SnGe3O7 (C2)

SnGe3O7 was derived from MgGe3O7 (C2; itself made from In2Si2O7 by substitution) by replacing Mg by Sn.

r2SCAN: meta-GGA DFT (VASP), gave the structure
HSE06@PBE: hybrid DFT (GPAW), at the r2SCAN geometry
PBEsol: plane-wave DFT (VASP), relaxed for itself

Computing times, on virtual CPUs of a shared Intel Xeon server
Method | k-points | One run
r2SCAN (VASP) | 5×5×5 | not given
r2SCAN (GPAW) | 5×5×5 | 4.8 min on 4 CPUs
PBEsol (VASP) | 5×5×5 | not given
SCAN (GPAW) | 5×5×5 | 4.1 min on 4 CPUs
HSE06@PBE (GPAW) | 3×3×3 | 2.8 min on 2 CPUs
One run is the wall time to compute the 11-atom cell from scratch, at fixed geometry with those k-points, plus any analysis of its bands, orbitals and charges, which differs between methods.

The crystal is monoclinic (C2). Its primitive cell in fractional coordinates:
a, b, c = 5.346, 5.346, 4.741 Å; α, β, γ = 96.02°, 96.02°, 98.97°
O 0.8465 0.5121 0.7516
O 0.4879 0.1535 0.2484
O 0.0113 0.356 0.2101
O 0.644 0.9887 0.7899
O 0.0836 0.9164 0.5
O 0.611 0.6344 0.2362
O 0.3656 0.389 0.7638
Sn 0.2677 0.7323 0
Ge 0.227 0.2218 0.4284
Ge 0.7782 0.773 0.5716
Ge 0.6773 0.3227 0

Sn has 8 O at 2.21 to 2.80 Å.

Property | r2SCAN | HSE06@PBE | PBEsol
Band gap (eV) | 1.74 | 2.42 | 1.34
Formation energy (eV/atom) | −1.622 | n/a | −1.573
Volume per atom (Å³) | 12.01 | n/a | 12.02
Harmonic-mean electron mass (m_e) | 0.870 | n/a | 0.963
Harmonic-mean hole mass (m_e) | 1.89 | n/a | 1.87

In r2SCAN the gap is indirect; the valence edge is mainly O p and Sn s; the conduction edge is mainly Ge s and O p.

At 0 K, the machine-learned potential MACE-MPA-0+D3(BJ) finds no imaginary vibration at the zone centre.